Relaxed structures: TiSi2O6

In TiSi2O6, one Ti atom in 4 was replaced by In, Sb or Bi. All runs used one cell of 36 atoms, in which the atoms and the lattice relaxed.

In substituting for Ti in TiSi2O6 (C222), 1 in 4, spin-polarized, relaxed in PBE (VASP):
{"group": "F222", "cell": {"a": 10.353, "b": 11.767, "c": 19.306}, "sites": [["In", "4c", 0.25, 0.25, 0.25], ["O", "8g", 0, 0, 0.1459], ["O", "8g", 0, 0, 0.3762], ["O", "16k", 0.0889, 0.161, 0.9396], ["O", "16k", 0.1097, 0.1596, 0.4515], ["O", "16k", 0.1353, 0.156, 0.3132], ["O", "16k", 0.1546, 0.159, 0.806], ["O", "16k", 0.2455, 0.0003, 0.894], ["Si", "16k", 0.123, 0.0798, 0.8733], ["Si", "16k", 0.128, 0.0798, 0.3822], ["Ti", "4d", 0.25, 0.25, 0.75], ["Ti", "8f", 0, 0.249, 0]]}

Sb substituting for Ti in TiSi2O6 (C222), 1 in 4, spin-polarized, relaxed in PBE (VASP):
{"group": "F222", "cell": {"a": 10.391, "b": 11.757, "c": 19.101}, "sites": [["O", "8g", 0, 0, 0.1462], ["O", "8g", 0, 0, 0.3749], ["O", "16k", 0.095, 0.1554, 0.9422], ["O", "16k", 0.1064, 0.167, 0.4475], ["O", "16k", 0.1293, 0.1556, 0.3073], ["O", "16k", 0.1556, 0.1585, 0.8066], ["O", "16k", 0.2454, 0.0069, 0.1089], ["Sb", "4c", 0.25, 0.25, 0.25], ["Si", "16k", 0.1247, 0.082, 0.3803], ["Si", "16k", 0.1248, 0.0767, 0.8736], ["Ti", "4d", 0.25, 0.25, 0.75], ["Ti", "8f", 0, 0.2444, 0]]}
